Relaxed structures: HfSi

Films of HfSi with (001) faces were cut to different thicknesses. Each has the bulk's composition, and bare surfaces. The in-plane lattice was held at the bulk's, and all atoms relaxed.

The (001) surface of HfSi (Pnma), 5.2 Å film, relaxed in PBE (GPAW):
8
Lattice="6.9091 0 0 0 3.7992 0 0 0 17.0901" pbc="T T F"
Si 3.198 2.849 6.417
Hf 1.17 0.95 6.768
Si 3.726 0.95 7.822
Hf 5.724 2.849 7.888
Hf 2.269 2.849 9.202
Si 0.272 0.95 9.268
Hf 4.625 0.95 10.322
Si 6.653 2.849 10.673

The (001) surface of HfSi (Pnma), 7.9 Å film, relaxed in PBE (GPAW):
12
Lattice="6.9091 0 0 0 3.7992 0 0 0 19.7126" pbc="T T F"
Si 3.279 2.849 6.436
Hf 1.215 0.95 6.691
Hf 5.774 2.849 7.841
Si 3.741 0.95 7.879
Si 0.302 0.95 9.15
Hf 2.245 2.849 9.23
Hf 4.665 0.95 10.483
Si 6.607 2.849 10.562
Si 3.168 2.849 11.834
Hf 1.135 0.95 11.872
Hf 5.694 2.849 13.021
Si 3.63 0.95 13.277

The (001) surface of HfSi (Pnma), 10.5 Å film, relaxed in PBE (GPAW):
16
Lattice="6.9091 0 0 0 3.7992 0 0 0 22.3351" pbc="T T F"
Si 3.271 2.849 6.402
Hf 1.182 0.95 6.68
Si 3.713 0.95 7.852
Hf 5.746 2.849 7.867
Si 0.286 0.95 9.152
Hf 2.218 2.849 9.19
Hf 4.625 0.95 10.458
Si 6.596 2.849 10.592
Si 3.142 2.849 11.743
Hf 1.17 0.95 11.877
Hf 5.672 2.849 13.145
Si 3.741 0.95 13.183
Si 0.258 0.95 14.483
Hf 2.292 2.849 14.468
Hf 4.637 0.95 15.656
Si 6.725 2.849 15.933

The (001) surface of HfSi (Pnma), 13.1 Å film, relaxed in PBE (GPAW):
20
Lattice="6.9091 0 0 0 3.7992 0 0 0 24.9576" pbc="T T F"
Si 3.282 2.849 6.402
Hf 1.203 0.95 6.671
Si 3.739 0.95 7.848
Hf 5.761 2.849 7.862
Si 0.304 0.95 9.136
Hf 2.238 2.849 9.18
Hf 4.639 0.95 10.474
Si 6.617 2.849 10.578
Si 3.154 2.849 11.743
Hf 1.211 0.95 11.84
Hf 5.698 2.849 13.118
Si 3.755 0.95 13.214
Si 0.292 0.95 14.38
Hf 2.27 2.849 14.483
Hf 4.671 0.95 15.778
Si 6.605 2.849 15.822
Hf 1.148 0.95 17.096
Si 3.17 2.849 17.11
Hf 5.706 2.849 18.286
Si 3.627 0.95 18.556
